Relaxed structures: TaNb2Ge6

In TaNb2Ge6, a fraction x of the Ge atoms was replaced by Si. Every composition used one cell of 9 atoms with 6 of these sites, and the atoms and the lattice relaxed.

TaNb2Ge6 (C222), relaxed in r2SCAN (our DFT code):
{"group": "C222", "cell": {"a": 4.975, "b": 8.622, "c": 6.763}, "sites": [["Ge", "4g", 0, 0.3369, 0], ["Ge", "8l", 0.2449, 0.4178, 0.3335], ["Nb", "4k", 0.25, 0.25, 0.6679], ["Ta", "2a", 0, 0, 0]]}

TaNb2Ge6 (C222), relaxed in WC (GPAW):
{"group": "C222", "cell": {"a": 4.951, "b": 8.578, "c": 6.755}, "sites": [["Ge", "4g", 0, 0.3363, 0], ["Ge", "8l", 0.2457, 0.4173, 0.3339], ["Nb", "4k", 0.25, 0.25, 0.6678], ["Ta", "2a", 0, 0, 0]]}

TaNb2Ge6 (C222), relaxed in r2SCAN+SOC (our DFT code):
{"group": "C222", "cell": {"a": 4.975, "b": 8.622, "c": 6.763}, "sites": [["Ge", "4g", 0, 0.337, 0], ["Ge", "8l", 0.2449, 0.4177, 0.3335], ["Nb", "4k", 0.25, 0.25, 0.6679], ["Ta", "2a", 0, 0, 0]]}

TaNb2Ge6 (C222), relaxed in OFR2 (VASP):
{"group": "C222", "cell": {"a": 4.95, "b": 8.578, "c": 6.739}, "sites": [["Ge", "4g", 0, 0.3369, 0], ["Ge", "8l", 0.2449, 0.4178, 0.3337], ["Nb", "4k", 0.25, 0.25, 0.6678], ["Ta", "2a", 0, 0, 0]]}

TaNb2Ge6 (C222), relaxed in HSE06 (our DFT code):
{"group": "C222", "cell": {"a": 4.958, "b": 8.593, "c": 6.744}, "sites": [["Ge", "4g", 0, 0.3371, 0], ["Ge", "8l", 0.2446, 0.4177, 0.3339], ["Nb", "4k", 0.25, 0.25, 0.6679], ["Ta", "2a", 0, 0, 0]]}

TaNb2Si2Ge4 (P1), relaxed in PBEsol (our DFT code):
9
Lattice="2.4464 -4.2291 -0.0013 2.4393 4.2251 0.0031 0.0024 0.0034 6.6859" pbc="T T T"
Si 2.441 -1.363 0.008
Nb 1.236 -2.121 2.221
Ge 3.637 -0.695 2.231
Ge 1.247 0.695 2.232
Nb 3.652 -2.11 4.485
Ge 1.266 -0.71 4.477
Si 3.624 0.688 4.45
Ta 4.877 0.012 6.667
Ge 2.465 1.375 6.666

TaNb2Si4Ge2 (P1), relaxed in PBEsol (our DFT code):
9
Lattice="2.4127 -4.1792 -0.0015 2.4141 4.18 0.0033 0.0025 0.0038 6.6226" pbc="T T T"
Si 2.437 -1.34 0.027
Ta 4.817 0.013 0.021
Nb 1.219 -2.096 2.199
Si 3.565 -0.668 2.211
Si 1.255 0.676 2.211
Nb 3.607 -2.083 4.404
Ge 1.241 -0.678 4.421
Si 3.589 0.656 4.387
Ge 2.414 1.359 6.615

TaNb2Si4Ge2 (P1), relaxed in WC (GPAW):
9
Lattice="2.4186 -4.1888 -0.0012 2.4198 4.1896 0.0024 0.0016 0.0028 6.6348" pbc="T T T"
Si 2.443 -1.344 0.028
Ta 4.828 0.012 0.021
Nb 1.221 -2.101 2.203
Si 3.573 -0.67 2.215
Si 1.257 0.678 2.216
Nb 3.615 -2.089 4.412
Ge 1.243 -0.682 4.428
Si 3.599 0.658 4.393
Ge 2.419 1.363 6.626

TaNb2Si4Ge2 (P1), relaxed in r2SCAN+SOC (our DFT code):
9
Lattice="2.4253 -4.202 -0.0014 2.4263 4.2025 0.0032 0.0025 0.0036 6.6356" pbc="T T T"
Si 2.451 -1.34 0.029
Ta 4.841 0.012 0.022
Nb 1.227 -2.108 2.203
Si 3.577 -0.667 2.214
Si 1.268 0.675 2.214
Nb 3.626 -2.094 4.412
Ge 1.251 -0.678 4.43
Si 3.603 0.655 4.396
Ge 2.425 1.36 6.629

TaNb2Si4Ge2 (P1), relaxed in OFR2 (VASP):
9
Lattice="2.4187 -4.1891 -0.0016 2.4195 4.1896 0.0035 0.0027 0.004 6.623" pbc="T T T"
Si 2.444 -1.339 0.026
Ta 4.828 0.013 0.023
Nb 1.224 -2.102 2.199
Si 3.568 -0.667 2.211
Si 1.264 0.675 2.211
Nb 3.616 -2.089 4.403
Ge 1.244 -0.679 4.42
Si 3.595 0.655 4.389
Ge 2.419 1.362 6.617

TaNb2Si4Ge2 (P1), relaxed in HSE06 (our DFT code):
9
Lattice="2.4203 -4.1907 -0.0015 2.4202 4.1906 0.0034 0.0027 0.0038 6.6183" pbc="T T T"
Si 2.444 -1.339 0.027
Ta 4.829 0.012 0.023
Nb 1.225 -2.103 2.197
Si 3.569 -0.667 2.211
Si 1.267 0.674 2.211
Nb 3.618 -2.089 4.4
Ge 1.248 -0.678 4.417
Si 3.595 0.656 4.383
Ge 2.419 1.358 6.611

TaNb2Si5Ge (P1), relaxed in PBEsol (our DFT code):
9
Lattice="2.3969 -4.1501 0.0037 2.4027 4.1535 -0.0015 0.003 -0.0041 6.5933" pbc="T T T"
Ta 0.009 -0.008 0.019
Si 2.376 1.328 0.026
Nb 1.198 -2.065 2.174
Si 3.537 -0.689 2.177
Si 1.257 0.667 2.207
Si 1.252 -0.669 4.395
Ge 3.569 0.678 4.394
Nb 1.207 2.076 4.402
Si 2.405 -1.324 6.588

TaNb2Si6 (C222), relaxed in r2SCAN (our DFT code):
{"group": "C222", "cell": {"a": 4.79, "b": 8.296, "c": 6.571}, "sites": [["Nb", "4k", 0.25, 0.25, 0.6678], ["Si", "4g", 0, 0.3418, 0], ["Si", "8l", 0.2375, 0.4204, 0.3336], ["Ta", "2a", 0, 0, 0]]}

TaNb2Si6 (C222), relaxed in PBEsol (our DFT code):
{"group": "C222", "cell": {"a": 4.769, "b": 8.257, "c": 6.562}, "sites": [["Nb", "4k", 0.25, 0.25, 0.6677], ["Si", "4g", 0, 0.3408, 0], ["Si", "8l", 0.2388, 0.4198, 0.3337], ["Ta", "2a", 0, 0, 0]]}

TaNb2Si6 (C222), relaxed in r2SCAN+SOC (our DFT code):
{"group": "C222", "cell": {"a": 4.789, "b": 8.295, "c": 6.57}, "sites": [["Nb", "4k", 0.25, 0.25, 0.6679], ["Si", "4g", 0, 0.3418, 0], ["Si", "8l", 0.2375, 0.4204, 0.3336], ["Ta", "2a", 0, 0, 0]]}

TaNb2Si6 (C222), relaxed in OFR2 (VASP):
{"group": "C222", "cell": {"a": 4.778, "b": 8.273, "c": 6.562}, "sites": [["Nb", "4k", 0.25, 0.25, 0.6678], ["Si", "4g", 0, 0.3414, 0], ["Si", "8l", 0.2379, 0.4201, 0.3337], ["Ta", "2a", 0, 0, 0]]}

TaNb2Si6 (C222), relaxed in HSE06 (our DFT code):
{"group": "C222", "cell": {"a": 4.781, "b": 8.278, "c": 6.553}, "sites": [["Nb", "4k", 0.25, 0.25, 0.6679], ["Si", "4g", 0, 0.3416, 0], ["Si", "8l", 0.2377, 0.4201, 0.334], ["Ta", "2a", 0, 0, 0]]}
